Relaxed structures from a DFT study of interstitial Ru in MoS2 (P63/mmc)

They can include metastable forms and reference structures, such as a clean host or a free molecule. Learned potentials proposed many of the starting structures, and made any amorphous part.

A periodic cell (Mo18RuS36, charge +2), relaxed in r2SCAN+rVV10:
55
Lattice="9.5196 0 0 4.7598 8.2442 0 0 0 12.4361" pbc="T T T"
S 6.362 3.677 1.544
S 1.511 0.875 1.627
S 4.761 0.91 1.554
S 8.011 0.874 1.623
S 3.164 3.675 1.553
S 9.522 3.657 1.594
S 7.923 6.425 1.594
S 11.121 6.426 1.598
S 4.759 6.508 1.625
Mo 3.18 1.839 3.092
Mo 6.337 1.841 3.091
Mo 4.76 4.571 3.091
Mo 7.931 4.582 3.131
Mo 11.105 4.582 3.134
Mo 9.517 7.331 3.134
Mo 9.515 1.852 3.201
Mo 6.359 7.318 3.203
Mo 12.676 7.322 3.204
S 1.623 0.942 4.71
S 4.764 0.944 4.659
S 7.898 0.942 4.713
S 3.195 3.66 4.66
S 6.328 3.657 4.657
S 9.521 3.698 4.711
S 4.76 6.375 4.714
S 7.962 6.401 4.713
S 11.079 6.401 4.716
S 3.198 1.842 7.716
S 6.316 1.843 7.716
S 9.52 1.87 7.716
S 4.757 4.545 7.717
S 6.382 7.303 7.716
S 12.655 7.302 7.719
S 7.951 4.587 7.771
S 11.084 4.585 7.77
S 9.515 7.301 7.771
Mo 1.603 0.923 9.229
Mo 7.921 0.927 9.225
Mo 4.765 6.391 9.226
Mo 4.761 0.913 9.296
Mo 3.174 3.663 9.296
Mo 6.347 3.662 9.297
Mo 9.519 3.673 9.338
Mo 7.941 6.403 9.338
Mo 11.1 6.405 9.338
S 9.518 1.739 10.806
S 3.158 1.819 10.833
S 6.357 1.82 10.834
S 4.758 4.588 10.835
S 6.268 7.367 10.808
S 12.772 7.371 10.799
S 7.917 4.566 10.884
S 11.114 4.569 10.877
S 9.518 7.333 10.876
Ru 14.272 8.239 12.432

A periodic cell (Mo18RuS36, charge +2, atomic moments summing to 1.7 μB), relaxed in r2SCAN+rVV10:
55
Lattice="9.5196 0 0 4.7598 8.2442 0 0 0 12.4361" pbc="T T T"
Ru 3.166 1.832 0.437
S 7.935 0.924 1.625
S 6.348 3.666 1.62
S 9.525 3.667 1.622
S 4.767 6.411 1.623
S 7.937 6.416 1.622
S 11.108 6.414 1.618
S 1.541 0.891 1.661
S 4.801 0.899 1.661
S 3.178 3.712 1.662
Mo 3.166 1.826 3.235
Mo 6.355 1.839 3.181
Mo 9.502 1.838 3.186
Mo 4.772 4.582 3.181
Mo 7.93 4.578 3.164
Mo 11.087 4.588 3.184
Mo 6.344 7.309 3.185
Mo 9.518 7.308 3.184
Mo 12.69 7.325 3.167
S 1.57 0.906 4.748
S 4.774 0.907 4.746
S 7.93 0.907 4.733
S 3.173 3.683 4.743
S 6.359 3.672 4.735
S 9.512 3.672 4.737
S 4.752 6.415 4.733
S 7.936 6.405 4.737
S 11.114 6.419 4.735
S 3.174 1.831 7.684
S 6.368 1.84 7.701
S 9.5 1.838 7.702
S 4.778 4.591 7.701
S 7.934 4.58 7.725
S 11.088 4.591 7.702
S 6.341 7.305 7.701
S 9.523 7.301 7.7
S 12.691 7.325 7.721
Mo 1.56 0.901 9.223
Mo 4.796 0.898 9.221
Mo 3.176 3.704 9.223
Mo 7.936 0.92 9.272
Mo 6.349 3.666 9.274
Mo 9.525 3.665 9.272
Mo 4.765 6.413 9.272
Mo 7.936 6.419 9.272
Mo 11.108 6.413 9.272
S 3.176 1.831 10.649
S 6.339 1.821 10.813
S 9.522 1.822 10.814
S 4.749 4.579 10.816
S 7.933 4.58 10.827
S 11.112 4.579 10.819
S 6.34 7.335 10.814
S 9.522 7.334 10.817
S 12.69 7.326 10.829

A periodic cell (Mo18RuS36), relaxed in r2SCAN+rVV10:
55
Lattice="9.5196 0 0 4.7598 8.2442 0 0 0 12.4361" pbc="T T T"
Ru 3.158 1.828 0.46
S 1.539 0.893 1.618
S 4.797 0.908 1.618
S 7.937 0.922 1.62
S 3.183 3.707 1.617
S 6.337 3.661 1.62
S 9.534 3.663 1.626
S 4.764 6.415 1.618
S 7.937 6.426 1.625
S 11.116 6.417 1.612
Mo 3.167 1.824 3.23
Mo 6.354 1.822 3.174
Mo 9.501 1.822 3.185
Mo 4.755 4.591 3.175
Mo 7.928 4.576 3.159
Mo 11.102 4.594 3.182
Mo 6.33 7.316 3.182
Mo 9.53 7.315 3.179
Mo 12.693 7.327 3.169
S 1.569 0.906 4.736
S 4.775 0.905 4.731
S 7.928 0.907 4.735
S 3.172 3.681 4.731
S 6.354 3.669 4.72
S 9.514 3.674 4.723
S 4.75 6.414 4.735
S 7.938 6.405 4.72
S 11.121 6.421 4.734
S 3.173 1.831 7.695
S 6.366 1.845 7.706
S 9.502 1.843 7.708
S 4.781 4.588 7.707
S 7.934 4.579 7.733
S 11.085 4.588 7.707
S 6.345 7.305 7.707
S 9.519 7.303 7.705
S 12.693 7.327 7.725
Mo 1.567 0.904 9.233
Mo 4.788 0.902 9.229
Mo 3.175 3.696 9.232
Mo 7.935 0.923 9.275
Mo 6.349 3.665 9.281
Mo 9.524 3.664 9.281
Mo 4.767 6.411 9.275
Mo 7.935 6.418 9.28
Mo 11.105 6.412 9.271
S 3.178 1.83 10.716
S 6.334 1.818 10.821
S 9.528 1.818 10.823
S 4.745 4.576 10.822
S 7.932 4.58 10.839
S 11.118 4.579 10.823
S 6.339 7.34 10.822
S 9.525 7.339 10.82
S 12.69 7.326 10.83

A periodic cell (Mo18RuS36, atomic moments summing to 1.7 μB), relaxed in r2SCAN+rVV10:
55
Lattice="9.5196 0 0 4.7598 8.2442 0 0 0 12.4361" pbc="T T T"
Ru 3.088 1.832 0.457
S 1.486 0.837 1.627
S 4.796 0.927 1.615
S 7.923 0.923 1.633
S 3.218 3.727 1.629
S 6.357 3.675 1.634
S 9.533 3.656 1.632
S 4.765 6.406 1.642
S 7.931 6.417 1.634
S 11.112 6.421 1.623
Mo 3.159 1.832 3.219
Mo 6.353 1.85 3.195
Mo 9.499 1.821 3.199
Mo 4.783 4.584 3.211
Mo 7.944 4.579 3.18
Mo 11.106 4.587 3.182
Mo 6.338 7.302 3.215
Mo 9.516 7.319 3.184
Mo 12.688 7.327 3.182
S 1.583 0.913 4.749
S 4.76 0.917 4.732
S 3.174 3.671 4.742
S 9.529 3.668 4.738
S 7.952 6.407 4.745
S 11.11 6.417 4.737
S 7.925 0.909 4.75
S 6.375 3.671 4.752
S 4.747 6.415 4.759
S 3.177 1.832 7.677
S 6.368 1.84 7.693
S 9.501 1.84 7.696
S 4.781 4.591 7.692
S 7.935 4.579 7.719
S 11.085 4.59 7.695
S 6.344 7.305 7.692
S 9.521 7.304 7.694
S 12.691 7.326 7.716
Mo 1.571 0.905 9.213
Mo 4.79 0.903 9.216
Mo 3.178 3.696 9.213
Mo 7.937 0.92 9.266
Mo 6.348 3.664 9.265
Mo 9.525 3.663 9.266
Mo 4.766 6.413 9.263
Mo 7.935 6.418 9.265
Mo 11.105 6.411 9.264
S 3.185 1.836 10.693
S 6.335 1.821 10.809
S 9.536 1.819 10.81
S 4.746 4.574 10.807
S 7.932 4.579 10.825
S 11.119 4.573 10.811
S 6.345 7.345 10.807
S 9.522 7.338 10.811
S 12.691 7.325 10.821

A periodic cell (Mo18RuS36, charge -2), relaxed in r2SCAN+rVV10:
55
Lattice="9.5196 0 0 4.7598 8.2442 0 0 0 12.4361" pbc="T T T"
Ru 3.157 1.815 0.503
S 1.481 0.861 1.565
S 4.854 0.884 1.568
S 7.931 0.927 1.65
S 6.346 3.666 1.645
S 9.528 3.664 1.645
S 3.189 3.756 1.565
S 4.762 6.409 1.647
S 7.936 6.422 1.645
S 11.116 6.416 1.649
Mo 3.163 1.824 3.174
Mo 6.353 1.841 3.214
Mo 9.498 1.837 3.216
Mo 4.768 4.582 3.211
Mo 7.934 4.581 3.193
Mo 11.097 4.583 3.207
Mo 6.338 7.306 3.213
Mo 9.519 7.314 3.207
Mo 12.691 7.327 3.195
S 1.605 0.927 4.728
S 4.737 0.927 4.726
S 3.173 3.639 4.726
S 7.936 6.41 4.749
S 7.928 0.908 4.766
S 6.36 3.674 4.756
S 9.515 3.671 4.752
S 4.752 6.414 4.763
S 11.117 6.418 4.756
S 3.173 1.833 7.676
S 6.364 1.844 7.689
S 9.5 1.842 7.689
S 4.78 4.586 7.692
S 7.936 4.579 7.715
S 11.087 4.586 7.693
S 6.345 7.306 7.686
S 9.518 7.307 7.689
S 12.693 7.327 7.711
Mo 1.576 0.908 9.21
Mo 4.775 0.91 9.213
Mo 3.176 3.682 9.217
Mo 7.935 0.924 9.259
Mo 6.351 3.666 9.261
Mo 9.528 3.662 9.263
Mo 4.77 6.413 9.258
Mo 7.935 6.421 9.26
Mo 11.104 6.412 9.254
S 3.164 1.827 10.774
S 6.322 1.821 10.804
S 9.542 1.815 10.806
S 4.743 4.567 10.803
S 7.935 4.58 10.819
S 11.123 4.571 10.804
S 9.519 7.347 10.803
S 12.692 7.327 10.811
S 6.347 7.352 10.806

A periodic cell (Mo18RuS36, charge -1, atomic moments summing to 0.8 μB), relaxed in r2SCAN+rVV10:
55
Lattice="9.5196 0 0 4.7598 8.2442 0 0 0 12.4361" pbc="T T T"
Ru 3.158 1.823 0.484
S 1.514 0.879 1.594
S 4.822 0.898 1.597
S 7.935 0.924 1.638
S 3.186 3.728 1.596
S 6.34 3.663 1.637
S 9.533 3.663 1.64
S 4.763 6.412 1.636
S 7.937 6.426 1.639
S 11.116 6.417 1.635
Mo 3.165 1.823 3.203
Mo 6.353 1.831 3.197
Mo 9.499 1.829 3.204
Mo 4.76 4.586 3.196
Mo 7.931 4.578 3.177
Mo 11.1 4.588 3.198
Mo 6.334 7.311 3.2
Mo 9.524 7.315 3.197
Mo 12.691 7.326 3.184
S 1.586 0.916 4.734
S 4.758 0.916 4.731
S 3.173 3.661 4.732
S 6.359 3.672 4.739
S 9.513 3.673 4.739
S 7.937 6.406 4.737
S 11.12 6.42 4.747
S 7.928 0.907 4.751
S 4.75 6.414 4.75
S 3.172 1.832 7.684
S 6.365 1.845 7.694
S 9.501 1.842 7.696
S 4.78 4.587 7.697
S 7.935 4.579 7.722
S 11.085 4.587 7.697
S 6.345 7.306 7.694
S 9.518 7.305 7.694
S 12.693 7.327 7.715
Mo 1.573 0.907 9.219
Mo 4.781 0.906 9.218
Mo 3.176 3.688 9.222
Mo 7.936 0.925 9.264
Mo 6.35 3.665 9.268
Mo 9.527 3.663 9.269
Mo 4.769 6.411 9.263
Mo 7.936 6.42 9.267
Mo 11.105 6.412 9.258
S 3.172 1.829 10.748
S 6.326 1.819 10.809
S 9.536 1.816 10.811
S 4.743 4.57 10.809
S 7.933 4.58 10.824
S 11.122 4.574 10.809
S 6.342 7.347 10.81
S 9.522 7.344 10.807
S 12.691 7.327 10.815

A periodic cell (Mo18RuS36, charge +1, atomic moments summing to 0.9 μB), relaxed in r2SCAN+rVV10:
55
Lattice="9.5196 0 0 4.7598 8.2442 0 0 0 12.4361" pbc="T T T"
Ru 3.099 1.873 0.45
S 1.544 0.852 1.649
S 4.764 0.926 1.629
S 7.925 0.919 1.616
S 3.216 3.73 1.645
S 6.347 3.672 1.622
S 9.54 3.656 1.622
S 4.767 6.41 1.63
S 7.932 6.415 1.624
S 11.11 6.422 1.608
Mo 3.155 1.834 3.234
Mo 6.348 1.839 3.17
Mo 9.503 1.813 3.172
Mo 4.774 4.591 3.198
Mo 7.94 4.572 3.161
Mo 11.11 4.597 3.17
Mo 6.337 7.301 3.201
Mo 9.516 7.314 3.171
Mo 12.687 7.327 3.168
S 1.566 0.902 4.747
S 4.771 0.909 4.728
S 7.925 0.91 4.728
S 3.172 3.687 4.744
S 6.372 3.663 4.732
S 9.527 3.662 4.719
S 4.745 6.417 4.747
S 7.952 6.399 4.732
S 11.111 6.421 4.728
S 3.178 1.829 7.69
S 6.366 1.839 7.705
S 9.501 1.84 7.705
S 4.781 4.589 7.702
S 7.935 4.579 7.728
S 11.086 4.59 7.705
S 6.345 7.304 7.702
S 9.522 7.304 7.705
S 12.691 7.326 7.723
Mo 1.567 0.902 9.225
Mo 4.793 0.9 9.233
Mo 3.178 3.697 9.225
Mo 7.937 0.921 9.275
Mo 6.35 3.665 9.276
Mo 9.525 3.664 9.276
Mo 4.766 6.411 9.271
Mo 7.936 6.418 9.275
Mo 11.107 6.411 9.273
S 3.176 1.831 10.686
S 6.34 1.821 10.819
S 9.529 1.82 10.819
S 4.747 4.577 10.816
S 7.933 4.58 10.832
S 11.117 4.575 10.821
S 6.34 7.338 10.815
S 9.524 7.332 10.822
S 12.692 7.325 10.829

A periodic cell (Mo18RuS36, charge +1, atomic moments summing to 2.6 μB), relaxed in r2SCAN+rVV10:
55
Lattice="9.5196 0 0 4.7598 8.2442 0 0 0 12.4361" pbc="T T T"
Ru 3.163 1.824 0.44
S 7.933 0.926 1.641
S 6.353 3.669 1.637
S 9.521 3.668 1.637
S 4.766 6.409 1.64
S 7.936 6.414 1.637
S 11.106 6.413 1.637
S 1.517 0.879 1.654
S 4.822 0.891 1.657
S 3.179 3.728 1.657
Mo 3.167 1.826 3.23
Mo 6.356 1.847 3.205
Mo 9.502 1.844 3.207
Mo 4.777 4.58 3.204
Mo 7.933 4.58 3.187
Mo 11.087 4.584 3.203
Mo 6.348 7.306 3.206
Mo 9.514 7.308 3.204
Mo 12.689 7.325 3.185
S 1.582 0.913 4.755
S 4.763 0.915 4.753
S 7.93 0.907 4.753
S 3.173 3.668 4.752
S 6.36 3.673 4.758
S 9.513 3.67 4.758
S 4.752 6.414 4.752
S 7.934 6.407 4.757
S 11.113 6.417 4.751
S 3.173 1.832 7.666
S 6.369 1.841 7.685
S 9.497 1.838 7.687
S 4.78 4.594 7.686
S 7.934 4.58 7.711
S 11.087 4.593 7.686
S 6.341 7.304 7.686
S 9.523 7.303 7.685
S 12.692 7.326 7.71
Mo 1.561 0.9 9.203
Mo 4.793 0.9 9.202
Mo 3.176 3.702 9.203
Mo 7.935 0.92 9.259
Mo 6.348 3.665 9.257
Mo 9.525 3.664 9.257
Mo 4.764 6.413 9.259
Mo 7.936 6.419 9.256
Mo 11.107 6.413 9.258
S 3.173 1.832 10.643
S 6.334 1.822 10.8
S 9.529 1.822 10.8
S 4.747 4.574 10.801
S 7.934 4.58 10.814
S 11.116 4.575 10.803
S 6.344 7.34 10.801
S 9.521 7.338 10.802
S 12.691 7.326 10.817

A periodic cell (Mo38RuS76, charge +2), relaxed in r2SCAN+rVV10:
115
Lattice="-11.1062 -8.2442 0 1.5866 -13.7404 0 -3.1732 -5.4962 12.4361" pbc="T T T"
Ru -0.003 -0.002 0
S -8.004 -21.105 1.63
S -9.516 -18.339 1.593
S -6.342 -18.31 1.564
S -7.929 -15.579 1.562
S -4.753 -15.562 1.563
S -1.568 -15.557 1.593
S 0.072 -12.863 1.631
S -9.515 -12.826 1.563
S -6.356 -12.819 1.563
S -3.181 -12.821 1.563
S -7.952 -10.063 1.594
S -4.769 -10.069 1.559
S -1.587 -10.07 1.56
S -11.106 -9.991 1.633
S -6.343 -7.326 1.561
S -3.174 -7.325 1.553
S 0.002 -7.334 1.557
S -4.752 -4.569 1.56
S -1.589 -4.579 1.561
Mo -6.334 -20.141 3.109
Mo -7.929 -17.402 3.13
Mo -4.755 -17.396 3.115
Mo -9.517 -14.658 3.112
Mo -6.345 -14.652 3.116
Mo -3.172 -14.648 3.128
Mo -11.105 -11.919 3.11
Mo -7.935 -11.905 3.129
Mo -4.764 -11.903 3.114
Mo -1.598 -11.898 3.109
Mo -6.347 -9.154 3.127
Mo -3.174 -9.155 3.109
Mo 0.001 -9.158 3.125
Mo -4.757 -6.407 3.109
Mo -1.586 -6.411 3.107
Mo -3.17 -3.659 3.127
Mo -9.519 -20.131 3.21
Mo -0.015 -14.66 3.212
Mo -9.503 -9.164 3.211
S -7.902 -21.046 4.727
S -9.52 -18.278 4.715
S -6.334 -18.32 4.676
S -3.175 -18.322 4.673
S -11.109 -15.566 4.67
S -7.93 -15.564 4.676
S -4.765 -15.568 4.676
S -1.621 -15.587 4.715
S -9.526 -12.834 4.674
S -6.343 -12.825 4.676
S -3.178 -12.808 4.675
S -0.031 -12.802 4.727
S -11.106 -10.109 4.726
S -7.899 -10.093 4.716
S -4.755 -10.072 4.673
S -1.597 -10.074 4.672
S -6.342 -7.314 4.672
S -3.173 -7.325 4.666
S -1.58 -4.588 4.672
S -4.793 -17.388 7.719
S -1.585 -17.371 7.709
S -12.66 -14.678 7.708
S -11.071 -11.893 7.722
S -3.172 -9.202 7.72
S -4.79 -6.434 7.708
S -11.112 -22.893 7.763
S -9.518 -20.155 7.77
S -6.349 -20.167 7.764
S -11.095 -17.406 7.763
S -7.937 -17.409 7.763
S -9.514 -14.672 7.76
S -6.349 -14.655 7.759
S -3.165 -14.647 7.761
S -7.927 -11.912 7.76
S -4.762 -11.916 7.76
S -1.583 -11.914 7.765
S -9.517 -9.158 7.763
S -6.358 -9.16 7.76
Mo -3.188 -18.316 9.224
Mo -12.677 -12.82 9.225
Mo -3.172 -7.349 9.225
Mo -9.522 -23.821 9.309
Mo -11.105 -21.069 9.328
Mo -7.935 -21.074 9.327
Mo -12.692 -18.322 9.31
Mo -9.517 -18.326 9.326
Mo -6.345 -18.326 9.309
Mo -11.094 -15.583 9.326
Mo -7.928 -15.578 9.322
Mo -4.757 -15.575 9.306
Mo -1.587 -15.562 9.325
Mo -9.52 -12.832 9.307
Mo -6.346 -12.828 9.32
Mo -3.175 -12.822 9.323
Mo -7.936 -10.084 9.321
Mo -4.762 -10.078 9.306
Mo -6.357 -7.339 9.328
S -1.586 -17.487 10.803
S -4.74 -17.417 10.841
S -12.763 -14.618 10.805
S -11.123 -11.923 10.843
S -3.175 -9.141 10.842
S -4.686 -6.374 10.804
S -11.103 -22.901 10.874
S -7.94 -22.911 10.876
S -9.518 -20.155 10.883
S -6.349 -20.154 10.875
S -12.694 -20.146 10.878
S -11.105 -17.411 10.875
S -7.922 -17.411 10.876
S -9.511 -14.659 10.873
S -6.336 -14.662 10.872
S -3.177 -14.654 10.872
S -7.939 -11.918 10.873
S -4.763 -11.901 10.873
S -6.349 -9.17 10.872

A periodic cell (Mo38RuS76), relaxed in r2SCAN+rVV10:
115
Lattice="-11.1062 -8.2442 0 1.5866 -13.7404 0 -3.1732 -5.4962 12.4361" pbc="T T T"
Ru -7.932 -6.409 0.454
S -7.975 -21.091 1.609
S -9.502 -18.327 1.603
S -6.346 -18.268 1.609
S -7.933 -15.56 1.587
S -4.76 -15.561 1.587
S -1.594 -15.576 1.579
S -9.521 -12.815 1.579
S -6.347 -12.815 1.58
S -3.173 -12.822 1.576
S -0.008 -12.827 1.586
S -11.116 -10.081 1.586
S -7.933 -10.056 1.602
S -4.752 -10.08 1.586
S -1.579 -10.078 1.58
S -6.304 -7.351 1.61
S -3.163 -7.332 1.586
S 0.009 -7.33 1.578
S -4.777 -4.589 1.602
S -1.593 -4.585 1.578
Mo -0.012 -14.662 3.139
Mo -9.519 -14.646 3.136
Mo -6.346 -14.641 3.14
Mo -3.175 -14.65 3.137
Mo -11.116 -11.911 3.135
Mo -7.935 -11.9 3.136
Mo -4.755 -11.908 3.137
Mo -1.59 -11.911 3.137
Mo -3.161 -9.166 3.14
Mo 0.007 -9.161 3.137
Mo -1.579 -6.417 3.135
Mo -3.179 -3.668 3.136
Mo -9.542 -20.159 3.162
Mo -6.346 -20.151 3.221
Mo -7.937 -17.378 3.163
Mo -4.755 -17.379 3.163
Mo -9.539 -9.175 3.162
Mo -6.328 -9.175 3.162
Mo -4.736 -6.42 3.163
S -7.959 -21.082 4.721
S -9.527 -18.314 4.709
S -6.346 -18.289 4.722
S -3.165 -18.316 4.707
S -11.099 -15.572 4.689
S -1.595 -15.577 4.691
S -7.934 -15.541 4.704
S -4.759 -15.543 4.705
S -9.523 -12.816 4.689
S -6.346 -12.812 4.692
S -3.173 -12.823 4.692
S -0.024 -12.836 4.704
S -11.131 -10.09 4.702
S -7.934 -10.083 4.707
S -4.736 -10.088 4.705
S -1.577 -10.08 4.693
S -6.32 -7.342 4.722
S -3.147 -7.341 4.703
S -1.591 -4.586 4.689
S -11.131 -22.877 7.713
S -9.521 -20.145 7.747
S -11.108 -17.414 7.749
S -1.618 -17.395 7.712
S -12.701 -14.688 7.712
S -9.512 -14.688 7.711
S -6.341 -14.658 7.747
S -3.181 -14.649 7.749
S -11.107 -11.908 7.69
S -7.901 -11.899 7.712
S -6.337 -9.157 7.749
S -9.496 -9.138 7.712
S -4.764 -6.415 7.747
S -6.34 -20.145 7.75
S -7.931 -17.412 7.75
S -4.768 -17.401 7.751
S -4.75 -11.906 7.752
S -1.593 -11.901 7.752
S -3.176 -9.169 7.753
Mo -9.52 -23.784 9.23
Mo -12.721 -12.84 9.231
Mo -9.492 -12.84 9.23
Mo -11.11 -21.065 9.296
Mo -7.929 -21.066 9.295
Mo -12.694 -18.319 9.311
Mo -9.519 -18.319 9.307
Mo -6.347 -18.319 9.31
Mo -3.177 -18.317 9.296
Mo -11.106 -15.57 9.286
Mo -7.933 -15.576 9.295
Mo -4.76 -15.572 9.307
Mo -1.585 -15.572 9.286
Mo -6.342 -12.821 9.296
Mo -3.171 -12.823 9.311
Mo -7.934 -10.077 9.285
Mo -4.76 -10.078 9.311
Mo -6.347 -7.327 9.307
Mo -3.174 -7.332 9.297
S -11.106 -11.909 10.712
S -11.09 -22.909 10.83
S -7.95 -22.908 10.829
S -1.571 -17.414 10.83
S -12.694 -14.637 10.83
S -9.519 -14.637 10.829
S -7.949 -11.918 10.829
S -12.688 -20.153 10.865
S -9.52 -20.156 10.857
S -6.349 -20.155 10.862
S -11.105 -17.391 10.859
S -7.934 -17.399 10.863
S -4.756 -17.404 10.863
S -6.35 -14.653 10.857
S -3.163 -14.663 10.859
S -4.763 -11.912 10.865
S -6.358 -9.165 10.859
S -3.175 -9.156 10.865
S -4.757 -6.41 10.857

A periodic cell (Mo38RuS76, charge -2), relaxed in r2SCAN+rVV10:
115
Lattice="-11.1062 -8.2442 0 1.5866 -13.7404 0 -3.1732 -5.4962 12.4361" pbc="T T T"
Ru -7.933 -6.412 0.511
S -8.027 -21.123 1.555
S -9.512 -18.325 1.622
S -6.347 -18.212 1.554
S -7.935 -15.568 1.622
S -4.757 -15.569 1.621
S -1.591 -15.575 1.615
S -9.52 -12.82 1.614
S -6.346 -12.82 1.615
S -3.173 -12.824 1.612
S -0.004 -12.825 1.621
S -11.11 -10.082 1.621
S -7.933 -10.069 1.621
S -4.758 -10.081 1.621
S -1.582 -10.079 1.616
S -6.252 -7.383 1.553
S -3.168 -7.329 1.621
S 0.005 -7.332 1.614
S -4.768 -4.585 1.621
S -1.591 -4.584 1.614
Mo -6.347 -20.152 3.18
Mo -9.537 -20.145 3.194
Mo -7.948 -17.393 3.194
Mo -4.745 -17.393 3.194
Mo -9.519 -14.65 3.172
Mo -6.346 -14.65 3.171
Mo -3.175 -14.651 3.173
Mo -0.006 -14.66 3.171
Mo -11.113 -11.912 3.172
Mo -7.933 -11.908 3.171
Mo -4.754 -11.91 3.174
Mo -1.59 -11.913 3.174
Mo -9.523 -9.181 3.193
Mo -6.345 -9.18 3.193
Mo -3.167 -9.165 3.172
Mo 0.002 -9.161 3.172
Mo -4.742 -6.405 3.193
Mo -1.581 -6.418 3.172
Mo -3.175 -3.667 3.171
S -7.924 -21.064 4.722
S -9.527 -18.316 4.74
S -6.346 -18.331 4.723
S -3.166 -18.317 4.738
S -11.101 -15.574 4.725
S -7.931 -15.557 4.736
S -4.761 -15.558 4.737
S -1.592 -15.576 4.724
S -9.521 -12.821 4.725
S -6.346 -12.82 4.725
S -3.173 -12.825 4.729
S -0.012 -12.833 4.736
S -11.121 -10.083 4.735
S -7.933 -10.086 4.738
S -4.747 -10.082 4.736
S -1.582 -10.079 4.726
S -6.356 -7.323 4.722
S -3.161 -7.338 4.735
S -1.591 -4.585 4.725
S -11.131 -22.88 7.729
S -1.618 -17.395 7.728
S -12.7 -14.689 7.728
S -9.513 -14.69 7.727
S -11.107 -11.909 7.699
S -7.902 -11.9 7.727
S -9.495 -9.139 7.727
S -9.52 -20.149 7.765
S -6.34 -20.147 7.77
S -11.108 -17.417 7.767
S -7.931 -17.415 7.769
S -4.769 -17.403 7.77
S -6.343 -14.659 7.766
S -3.183 -14.65 7.768
S -4.752 -11.906 7.771
S -1.594 -11.904 7.771
S -6.336 -9.156 7.766
S -3.175 -9.17 7.771
S -4.764 -6.415 7.765
Mo -9.52 -23.794 9.241
Mo -12.713 -12.837 9.241
Mo -9.5 -12.837 9.241
Mo -11.11 -21.069 9.315
Mo -7.928 -21.069 9.314
Mo -12.694 -18.321 9.331
Mo -9.52 -18.323 9.326
Mo -6.347 -18.323 9.331
Mo -3.176 -18.318 9.314
Mo -11.107 -15.57 9.301
Mo -7.936 -15.577 9.313
Mo -4.762 -15.573 9.326
Mo -1.584 -15.575 9.302
Mo -6.345 -12.822 9.315
Mo -3.173 -12.824 9.331
Mo -7.936 -10.079 9.3
Mo -4.76 -10.078 9.33
Mo -6.347 -7.328 9.326
Mo -3.172 -7.332 9.314
S -11.085 -22.919 10.846
S -7.954 -22.919 10.845
S -1.562 -17.415 10.846
S -12.689 -14.63 10.846
S -9.524 -14.63 10.845
S -11.106 -11.909 10.77
S -7.96 -11.919 10.845
S -12.689 -20.157 10.885
S -9.519 -20.161 10.876
S -6.349 -20.159 10.885
S -11.105 -17.392 10.878
S -7.937 -17.401 10.883
S -4.755 -17.405 10.883
S -6.354 -14.653 10.876
S -3.163 -14.665 10.878
S -4.766 -11.911 10.885
S -6.36 -9.167 10.878
S -3.173 -9.155 10.885
S -4.754 -6.409 10.876
